Crystal record: Ga4Te3Se (C2/m)

Ga4Te3Se was built from InTe (R-3m) by replacing 25% of the Te by Se in an ordered pattern, then rearranging the Se and Te atoms into a pattern of space group C2/m, then replacing In by Ga.

We optimised the atoms and lattice with plane-wave r2SCAN+D3(BJ) in VASP, keeping the symmetry. We then ran the hybrid HSE06+D3(BJ) (VASP) on the result.

Computing times, on virtual CPUs of a shared AMD EPYC server
Method | k-points | One run
r2SCAN+D3(BJ) (VASP) | 4×4×4 | not given
r2SCAN+D3(BJ) (GPAW) | 4×4×4 | 6.9 min on 8 CPUs
HSE06+D3(BJ) (VASP) | 2×2×2 | not given
One run is the wall time to compute the 16-atom cell from scratch, at fixed geometry with those k-points, plus any analysis of its bands, orbitals and charges, which differs between methods. Semilocal runs correct the energies, forces and stresses of HSE06+D3(BJ) (VASP) for a coarse k-mesh, and a single run's time leaves them out.

Spin-orbit coupling is left out of the properties listed below, though the crystal holds Te. The HSE06+D3(BJ) k-mesh is coarse, which can put its gap about 0.05 eV off.

The crystal is monoclinic (C2/m). Its primitive cell in extended XYZ format, in Å:
16
Lattice="-4.0119 6.9317 -0.0467 8.009 0.0128 0.0467 -0.0062 -4.619 -8.3317" pbc="T T T"
Ga 3.936 2.357 -7.039
Ga 2.043 -1.176 -7.092
Ga 5.988 -1.233 -7.039
Ga 0.061 2.373 -7.086
Ga -0.007 0.004 -1.121
Ga 2.097 3.415 -1.174
Ga 4.058 0.073 -1.127
Ga -2.037 3.386 -1.174
Se 4.043 2.296 -2.262
Se 1.99 3.477 -5.951
Te 2.027 -1.167 -2.323
Te 6.048 -1.171 -2.394
Te 0.039 2.291 -2.441
Te 0.009 -0.005 -5.889
Te 3.997 0.012 -5.772
Te -2.014 3.469 -5.819

At 0 K, the machine-learned potential MACE-MPA-0+D3(BJ) finds no imaginary vibration in a supercell of 64 atoms.

Property | Method and value
Band gap (eV) | r2SCAN+D3(BJ) gives 0.51, HSE06+D3(BJ) gives 0.90
Formation energy (eV/atom) | r2SCAN+D3(BJ) gives −0.467
Volume per atom (Å³) | r2SCAN+D3(BJ) gives 28.99
Harmonic-mean electron mass (m_e) | r2SCAN+D3(BJ) gives 0.269

In r2SCAN+D3(BJ) the gap is direct; the valence edge is mainly Te p and Ga p. Rev-vdW-DF2 in the program VASP disagrees on the band gap, giving 0.07 eV. SOGGA typically makes a semiconductor's gap 1.2 eV too narrow. SOGGA in the program VASP disagrees on the band gap, giving 0.20 eV.